Relaxed structures: Mg5Se4Te

In Mg5Se4Te, a fraction x of the Se atoms was replaced by S. Every composition used one cell of 10 atoms with 4 of these sites, and the atoms and the lattice relaxed.

Mg5Se3STe (Cm), relaxed in PBEsol (VASP):
{"group": "Cm", "cell": {"a": 12.255, "b": 5.516, "c": 8.677, "beta": 134.9}, "sites": [["Mg", "2a", 0.0039, 0, 0.0163], ["Mg", "2a", 0.1057, 0.5, 0.4188], ["Mg", "2a", 0.1835, 0, 0.7797], ["Mg", "2a", 0.3227, 0.5, 0.2139], ["Mg", "2a", 0.3834, 0, 0.5729], ["S", "2a", 0.1023, 0, 0.4047], ["Se", "2a", 0.1976, 0.5, 0.7997], ["Se", "2a", 0.3026, 0, 0.198], ["Se", "2a", 0.3964, 0.5, 0.5954], ["Te", "2a", 0.0019, 0.5, 0.0006]]}

Mg5Se3STe (Cm), relaxed in r2SCAN (VASP):
{"group": "Cm", "cell": {"a": 12.302, "b": 5.538, "c": 8.713, "beta": 134.9}, "sites": [["Mg", "2a", 0.1092, 0.5, 0.7873], ["Mg", "2a", 0.187, 0, 0.5809], ["Mg", "2a", 0.3099, 0.5, 0.4264], ["Mg", "2a", 0.4032, 0, 0.2197], ["Mg", "2a", 0.4877, 0.5, 0.9833], ["S", "2a", 0.1976, 0.5, 0.5961], ["Se", "2a", 0.1032, 0, 0.8], ["Se", "2a", 0.3022, 0, 0.4056], ["Se", "2a", 0.399, 0.5, 0.2009], ["Te", "2a", 0.0009, 0.5, 0.9998]]}

Mg5Se2S2Te (Cm), relaxed in PBEsol (VASP):
{"group": "Cm", "cell": {"a": 12.139, "b": 5.471, "c": 8.591, "beta": 134.9}, "sites": [["Mg", "2a", 0.1187, 0.5, 0.4372], ["Mg", "2a", 0.1783, 0, 0.7871], ["Mg", "2a", 0.3131, 0.5, 0.2056], ["Mg", "2a", 0.4036, 0, 0.5881], ["Mg", "2a", 0.4848, 0.5, 0.9773], ["S", "2a", 0.1964, 0.5, 0.7997], ["S", "2a", 0.3987, 0.5, 0.5964], ["Se", "2a", 0.1056, 0, 0.4072], ["Se", "2a", 0.3014, 0, 0.1987], ["Te", "2a", 0.4994, 0, 0.0026]]}

Mg5Se2S2Te (Cm), relaxed in r2SCAN (VASP):
{"group": "Cm", "cell": {"a": 12.186, "b": 5.493, "c": 8.626, "beta": 134.91}, "sites": [["Mg", "2a", 0.1187, 0.5, 0.4363], ["Mg", "2a", 0.1788, 0, 0.788], ["Mg", "2a", 0.3128, 0.5, 0.205], ["Mg", "2a", 0.4029, 0, 0.5874], ["Mg", "2a", 0.4849, 0.5, 0.978], ["S", "2a", 0.1961, 0.5, 0.7982], ["S", "2a", 0.3997, 0.5, 0.598], ["Se", "2a", 0.1047, 0, 0.4076], ["Se", "2a", 0.3018, 0, 0.1997], ["Te", "2a", 0.4996, 0, 0.0019]]}

Mg5SeS3Te (Cm), relaxed in PBEsol (VASP):
{"group": "Cm", "cell": {"a": 12.008, "b": 5.426, "c": 8.507, "beta": 134.86}, "sites": [["Mg", "2a", 0.1106, 0.5, 0.7893], ["Mg", "2a", 0.1822, 0, 0.564], ["Mg", "2a", 0.3122, 0.5, 0.4192], ["Mg", "2a", 0.3996, 0, 0.2233], ["Mg", "2a", 0.4964, 0.5, 0.0072], ["S", "2a", 0.1968, 0.5, 0.5917], ["S", "2a", 0.302, 0, 0.4045], ["S", "2a", 0.3975, 0.5, 0.2017], ["Se", "2a", 0.1047, 0, 0.8024], ["Te", "2a", 0.4981, 0, 0.9965]]}

Mg5SeS3Te (Cm), relaxed in r2SCAN (VASP):
{"group": "Cm", "cell": {"a": 12.053, "b": 5.448, "c": 8.538, "beta": 134.84}, "sites": [["Mg", "2a", 0.1109, 0.5, 0.7902], ["Mg", "2a", 0.1828, 0, 0.5647], ["Mg", "2a", 0.312, 0.5, 0.4193], ["Mg", "2a", 0.399, 0, 0.2225], ["Mg", "2a", 0.4966, 0.5, 0.0071], ["S", "2a", 0.196, 0.5, 0.5918], ["S", "2a", 0.3019, 0, 0.4038], ["S", "2a", 0.3988, 0.5, 0.2026], ["Se", "2a", 0.1036, 0, 0.8008], ["Te", "2a", 0.4985, 0, 0.9973]]}

Mg5S4Te (I4/m), relaxed in HSE06 (VASP):
{"group": "I4/m", "cell": {"a": 8.44, "c": 5.391}, "sites": [["Mg", "2a", 0, 0, 0], ["Mg", "8h", 0.1105, 0.6799, 0.5], ["S", "8h", 0.1034, 0.6964, 0], ["Te", "2b", 0, 0, 0.5]]}

Mg5S4Te (I4/m), relaxed in r2SCAN (VASP):
{"group": "I4/m", "cell": {"a": 8.454, "c": 5.4}, "sites": [["Mg", "2a", 0, 0, 0], ["Mg", "8h", 0.1103, 0.6802, 0.5], ["S", "8h", 0.103, 0.6964, 0], ["Te", "2b", 0, 0, 0.5]]}
